ZnMnPO5 (C2/c)

The starting structure is Materials Project mp-1046651.

Method
VASP relaxed the atoms and the lattice in PBE+U, with PBE PAW potentials (O, P, Mn_pv, Zn), a 520 eV cutoff, Gaussian smearing of 0.05 eV, U = 3.9 eV on Mn d and 5×5×4 k-points along the computed cell's own vectors. r2SCAN was run once at that geometry, with no U, from the same starting spins. The spins are collinear and spin–orbit coupling is left out, so no moment has an orbital part. An atom's moment is the part within a sphere round it, so the atoms' moments needn't add up to the cell's. In a test, such moments on V to Ni lay typically 0.2 to 0.4 μB from measured ordered moments. In a test, a search of spin orders like the one below ended with antiparallel spins for three in four known antiferromagnets, and with parallel ones for seven in eight ferromagnets.

Computing times, on virtual CPUs of a shared Intel Xeon server
Method | k-points | Work | Runs | Total CPU time
PBE+U (VASP) | 5×5×4 | 1 cell of 16 atoms, relaxed | 4 | 40 min
r2SCAN (VASP) | 5×5×4 | 1 cell of 16 atoms, fixed geometry | 1 | 25 min
A total includes any relaxation, mostly from another method's geometry, and further runs for band edges, spin states, other properties or references, whose cells and meshes can differ.

The PBE+U formation energy is against the pure elements, each relaxed by the same method but with no U on Mn. It includes the fitted corrections of Wang et al. (2021) that the Materials Project uses: −0.687 eV for each O and −1.668 eV for each Mn. In a test on known compounds, such values lay typically 0.05 eV per atom from measured enthalpies, and over 0.18 in one case of ten. It doesn't show whether the crystal is stable against other compounds.

Structure
The crystal is monoclinic (C2/c). Its 16-atom cell in JSON:
{"lattice_angstrom": [[3.675, -4.1659, -0.0093], [3.675, 4.1659, -0.0093], [-3.2065, 0.0, 6.1813]], "species": ["O", "O", "O", "O", "O", "O", "O", "O", "O", "O", "P", "P", "Mn", "Mn", "Zn", "Zn"], "fractional": [[0.7552, 0.27, 0.0623], [0.7214, 0.2362, 0.4086], [0.2362, 0.7214, 0.9086], [0.27, 0.7552, 0.5623], [0.3003, 0.3262, 0.6325], [0.6652, 0.6911, 0.8384], [0.6911, 0.6652, 0.3384], [0.3262, 0.3003, 0.1325], [0.9106, 0.0808, 0.7355], [0.0808, 0.9106, 0.2355], [0.6328, 0.3586, 0.2355], [0.3586, 0.6328, 0.7355], [0.9957, 0.9957, 0.4855], [0.9957, 0.9957, 0.9855], [0.3085, 0.6828, 0.2355], [0.6828, 0.3085, 0.7355]]}

Spin moments in μB, in the same order of atoms:
PBE+U: 0.02 0.02 0.02 0.02 0.00 0.00 0.00 0.00 −0.05 −0.05 0.01 0.01 3.89 3.89 0.01 0.01
r2SCAN: 0.03 0.03 0.03 0.03 0.01 0.01 0.01 0.01 −0.01 −0.01 0.01 0.01 3.78 3.78 0.01 0.01

Results
Net spin moment of the 16-atom cell: PBE+U gives 8.00 μB, r2SCAN gives 8.00 μB
Formation energy: PBE+U gives −2.291 eV/atom
Volume: PBE+U gives 11.81 Å³ per atom

In PBE+U the state given has parallel spins, and a gap at the computed k-points. Its spins started with sizes of 5 μB on Mn. The crystal was first relaxed from a start with parallel spins, and one other pattern of signs was then tried at that geometry. The first state is the one given. The other had antiparallel spins that cancel, and lay 13 meV per atom of Mn above it. An order that wasn't tried may lie lower. The relaxation kept the symmetry of the atoms and their starting spins. Any distortions of under 0.02 Å were then averaged out. The crystal started in the space group Cc and ended in C2/c.